Computed properties of Sb3InS3Se3 (R3m)

Sb3InS3Se3 was modelled from Bi3InS3Se3 (R3m; itself made from Bi3InSe6 by substitution) by replacing Bi by Sb.

How was it computed?
VASP relaxed the cell in PBE+D3(BJ), with PBE PAW potentials (S, Se, In_d, Sb), a 450 eV cutoff, Gaussian smearing of 0.02 eV. That geometry also served for r2SCAN+D4 (VASP). A copy was also relaxed with the machine-learned potential PET-OMAD-S+D3(BJ).

Computing times, on virtual CPUs of a shared server
Method | k-points | One run
PBE+D3(BJ) (VASP) | 7×7×7 | 5.3 min on 1 CPU
r2SCAN+D4 (VASP) | 7×7×7 | 12 min on 2 CPUs
PET-OMAD-S+D3(BJ) | n/a | under 1 s on 1 CPU
One run is the wall time to compute the 10-atom cell from scratch, at fixed geometry with those k-points, plus any analysis of its bands, orbitals and charges, which differs between methods.

The formation energy's elemental references include the S8 molecule.

Where are the atoms?
Trigonal, R3m (No. 160, hexagonal axes), with a = 3.943 Å, c = 54.742 Å
S 3a (0, 0, 0.6061), 3a (0, 0, 0.3939), 3a (0, 0, 0.5014)
Se 3a (0, 0, 0.1070), 3a (0, 0, 0.8905), 3a (0, 0, 0.0001)
In 3a (0, 0, 0.1989)
Sb 3a (0, 0, 0.7012), 3a (0, 0, 0.2983), 3a (0, 0, 0.8025)

What does the calculation predict?
Property | Method and value
Band gap (eV) | PBE+D3(BJ) gives 0.19, r2SCAN+D4 gives 0.35
Formation energy (eV/atom) | PBE+D3(BJ) gives −0.363, PET-OMAD-S+D3(BJ) gives −0.372
Volume per atom (Å³) | PBE+D3(BJ) gives 24.57, PET-OMAD-S+D3(BJ) gives 23.15
Bulk modulus (GPa) | PET-OMAD-S+D3(BJ) gives 47
Harmonic-mean electron mass (m_e) | r2SCAN+D4 gives 0.192
Harmonic-mean hole mass (m_e) | r2SCAN+D4 gives 0.48

The PBE+D3(BJ) gap is so narrow that the bands may be crossed or inverted.

What is known of its stability?
At 0 K, PET-OMAD-S+D3(BJ) finds no imaginary vibration in a supercell of 40 atoms.